Sr4BrCl3I4 (P1)

This crystal was built from PbBrI (C2/m) by replacing Pb by Sr, then replacing 75% of the Br by Cl in an ordered pattern.

How was it computed?
Our DFT code relaxed the cell in rVV10, with our DFT code's soft PAW datasets, plane waves to 420 eV, Gaussian smearing of 0.02 eV. That geometry also served for the hybrid HSE06 (VASP) and the hybrid DD-RSH-CAM (our DFT code).

Computing times, on virtual CPUs of a shared Intel Xeon server
Method | k-points | One run
rVV10 (our DFT code) | 4×4×3 | 4.2 min on 2 CPUs
DD-RSH-CAM (our DFT code) | 2×2×2 | 6.9 min on 1 CPU
HSE06 (VASP) | 3×3×2 | not given
One run is the wall time to compute the 12-atom cell from scratch, at fixed geometry with those k-points, plus any analysis of its bands, orbitals and charges, which differs between methods. One run of DD-RSH-CAM (our DFT code) leaves out the run for its permittivity. Semilocal runs correct the energies, forces and stresses of HSE06 (VASP) for a coarse k-mesh, and a single run's time leaves them out.

Spin-orbit coupling is left out of the properties listed below, though the crystal holds I. The formation energy's elemental references include the Br2 molecule and the I2 molecule. DD-RSH-CAM is a range-separated dielectric-dependent hybrid on PBE, with full exact exchange at short range and a share 1/ε∞ at long range. Its range is here the published mean, and isn't fitted. By the cell's electronic permittivity in r2SCAN, 1/ε∞ is 33.1%. The HSE06 k-mesh is coarse, which can put its gap about 0.05 eV off. The geometry comes from the rVV10 functional, which tends to make lattice constants too large, by up to about 3%.

Where are the atoms?
The crystal is triclinic (P1). Its primitive cell in fractional coordinates:
a, b, c = 7.393, 8.357, 9.177 Å; α, β, γ = 68.91°, 100.77°, 71.01°
Cl 0.8031 0.4872 0.3416
Cl 0.3056 0.9918 0.8432
Cl 0.698 0.0038 0.1626
Br 0.2067 0.5288 0.6521
I 0.2504 0.5482 0.1515
I 0.7472 0.044 0.6468
I 0.7588 0.4452 0.8577
I 0.2403 0.9595 0.3428
Sr 0.2659 0.2455 0.9971
Sr 0.7439 0.7425 0.4927
Sr 0.7421 0.753 0.0069
Sr 0.2381 0.2504 0.5051

What does the calculation predict?
Property | Method and value
Band gap (eV) | rVV10 gives 3.75, HSE06 gives 5.18, DD-RSH-CAM gives 6.66
Formation energy (eV/atom) | rVV10 gives −2.323
Volume per atom (Å³) | rVV10 gives 39.13

In rVV10 the gap is direct in this ordered cell; the valence edge is mainly I p. r2SCAN+rVV10 in our DFT code has no result, as its relaxation didn't settle in 14 steps.

What is known of its stability?
At 0 K, rVV10 finds almost no stiffness against one strain.